Relaxed structures: Pt5PdSi3

In Pt5PdSi3, one Pd atom in 4 was replaced by Co, Ni or Au. All runs used one cell of 36 atoms, in which the atoms and the lattice relaxed.

Co substituting for Pd in Pt5PdSi3 (C2), 1 in 4, relaxed in PBE:
36
Lattice="-1.087 5.6234 3.9352 -1.087 -5.6234 3.9352 12.7278 0 -0.1155" pbc="T T T"
Pt 8.284 0.465 0.546
Pt 1.931 0.476 0.658
Si 10.234 -0.928 1.18
Si 3.871 1.86 1.292
Co 5.82 -2.359 1.91
Pt 5.82 0.438 1.91
Pt -0.543 -2.331 1.968
Pd -0.543 0.474 1.968
Si 7.77 1.86 2.527
Si 1.407 -0.928 2.64
Pt 9.693 -2.333 3.152
Pt 9.71 0.476 3.162
Pt 9.695 3.291 3.155
Pt 3.365 -2.35 3.258
Pt 3.357 0.465 3.273
Pt 3.352 3.273 3.276
Si 11.628 -3.732 3.816
Si 5.304 -1.001 3.8
Si -1.075 1.891 3.939
Si 5.25 4.623 3.955
Pt 7.202 -2.351 4.479
Pt 7.199 0.463 4.489
Pt 7.189 3.273 4.497
Pt 0.859 -2.333 4.599
Pt 0.877 0.494 4.61
Pt 0.86 3.29 4.603
Si 9.149 -0.931 5.124
Si 2.881 1.919 5.257
Pd 4.733 -2.36 5.845
Pt 4.733 0.441 5.845
Pt -1.63 -2.333 5.903
Pd -1.63 0.476 5.903
Si 6.585 1.919 6.433
Si 0.318 -0.931 6.566
Pt 8.589 0.494 7.08
Pt 2.268 0.463 7.201

Ni substituting for Pd in Pt5PdSi3 (C2), 1 in 4, relaxed in PBE:
36
Lattice="-1.0606 5.6035 3.9581 -1.0606 -5.6035 3.9581 12.7128 0 -0.034" pbc="T T T"
Pt 1.932 0.472 0.647
Pt 8.277 0.464 0.629
Si 10.216 -0.93 1.285
Si 3.879 1.852 1.301
Pt -0.53 -2.326 1.979
Ni 5.826 -2.346 1.962
Pt 5.826 0.421 1.962
Pd -0.53 0.468 1.979
Si 7.716 -3.703 2.61
Si 1.436 -0.93 2.639
Si 7.773 1.852 2.623
Pt 3.406 -2.338 3.277
Pt 9.707 -2.327 3.265
Pt 3.375 0.464 3.295
Pt 9.721 0.472 3.277
Pt 3.366 3.264 3.291
Pt 9.705 3.275 3.28
Si 11.643 -3.723 3.922
Si 5.323 -0.969 3.903
Si -1.052 1.88 3.96
Si 5.268 4.635 3.979
Pt 0.887 -2.328 4.602
Pt 7.226 -2.34 4.592
Pt 0.894 0.481 4.617
Pt 7.225 0.467 4.599
Pt 0.885 3.276 4.617
Pt 7.185 3.265 4.605
Si 9.167 -0.933 5.251
Si 2.876 1.9 5.272
Pt -1.591 -2.329 5.937
Pd 4.766 -2.349 5.92
Pd -1.591 0.47 5.937
Pt 4.766 0.477 5.92
Si 0.364 -0.933 6.589
Pt 2.306 0.467 7.242
Pt 8.637 0.481 7.224

Au substituting for Pd in Pt5PdSi3 (C2), 1 in 4, relaxed in PBE:
36
Lattice="-1.0408 5.6053 3.995 -1.0408 -5.6053 3.995 12.7585 0 0.0418" pbc="T T T"
Pt 1.941 0.458 0.643
Pt 8.336 0.469 0.72
Si 10.267 -0.951 1.394
Pt -0.52 -2.342 1.998
Au 5.859 -2.318 2.018
Pd -0.52 0.458 1.998
Pt 5.859 0.485 2.018
Si 1.451 -0.951 2.642
Si 7.891 -3.776 2.735
Si 7.827 1.865 2.711
Pt 3.401 -2.333 3.337
Pt 3.382 0.469 3.317
Pt 3.39 3.273 3.325
Pt 9.78 -2.341 3.39
Pt 9.777 0.458 3.394
Pt 9.771 3.263 3.39
Si -1.031 -3.732 3.999
Si 11.708 1.874 4.033
Si 5.35 4.733 3.966
Si 5.327 -0.872 4.066
Pt 0.906 -2.342 4.642
Pt 0.874 0.447 4.622
Pt 0.896 3.264 4.642
Pt 7.287 -2.332 4.706
Pt 7.295 0.473 4.711
Pt 7.276 3.272 4.695
Si 2.85 -3.74 5.321
Si 2.786 1.83 5.297
Si 9.23 -0.947 5.384
Pt -1.561 -2.34 5.993
Pd 4.818 -2.323 6.013
Pd -1.561 0.457 5.993
Pt 4.818 0.512 6.013
Si 0.407 -0.947 6.643
Pt 2.341 0.473 7.316
Pt 8.762 0.447 7.405
